Tetragonal NaHgSbTe4 from first principles

NaHgSbTe4 was modelled from NaHgPS4 (I-4) by replacing P by Sb, then replacing S by Te.

How was it computed?
We optimised the atoms and lattice with plane-wave r2SCAN in our DFT code, keeping the symmetry. We then ran G0W0@HSE06 (VASP) on the result.

Computing times, on virtual CPUs of a shared AMD EPYC server
Method | k-points | One run
r2SCAN (our DFT code) | 5×5×5 | 73 s on 1 CPU
mBJ (VASP) | 5×5×5 | not given
HSE06 (our DFT code) | 3×3×3 | 43 s on 2 CPUs
HSE12s (our DFT code) | 3×3×3 | 44 s on 2 CPUs
G0W0@HSE06 (VASP) | 2×2×2 | not given
evGW0@r2SCAN (VASP) | 2×2×2 | not given
One run is the wall time to compute the 7-atom cell from scratch, at fixed geometry with those k-points, plus any analysis of its bands, orbitals and charges, which differs between methods. Semilocal runs correct the energies, forces and stresses of HSE06 (our DFT code) and HSE12s (our DFT code) for a coarse k-mesh, and a single run's time leaves them out.

A machine-learned potential finds that this structure, once disturbed, distorts and gains at least 53 meV per atom. The G0W0@HSE06 gap is rough, as its basis and k-mesh aren't fully converged. Spin-orbit coupling is left out of the properties listed below, though the crystal holds Hg, Sb and Te.

Where are the atoms?
The crystal is tetragonal (I-4). Its primitive cell in POSCAR format:
NaHgSbTe4
1.0
-3.5982 3.5982 5.4738
3.5982 -3.5982 5.4738
3.5982 3.5982 -5.4738
Na Sb Te Hg
1 1 4 1
Direct
0 0 0
0.25 0.75 0.5
0.1353 0.6037 0.0181
0.3963 0.4144 0.5316
0.5856 0.1172 0.9819
0.8828 0.8647 0.4684
0.5 0.5 0

What does the calculation predict?
Property | r2SCAN | G0W0@HSE06
Band gap (eV) | 1.03 | 1.92
Formation energy (eV/atom) | −0.230 | n/a
Volume per atom (Å³) | 40.50 | n/a

In r2SCAN the valence edge is mainly Te p; the conduction edge is mainly Te p and Sb s. The self-consistent evGW0@r2SCAN in the program VASP gives a band gap of 1.83 eV. Local-orbital LDA in the program SIESTA disagrees on the volume per atom, giving 34.06 Å³. PBEsol in our DFT code disagrees on the band gap, giving 0.46 eV.

What is known of its stability?
At 0 K, r2SCAN finds a vibration that is very soft or unstable, though PBEsol in the program VASP finds no imaginary vibration at the zone centre.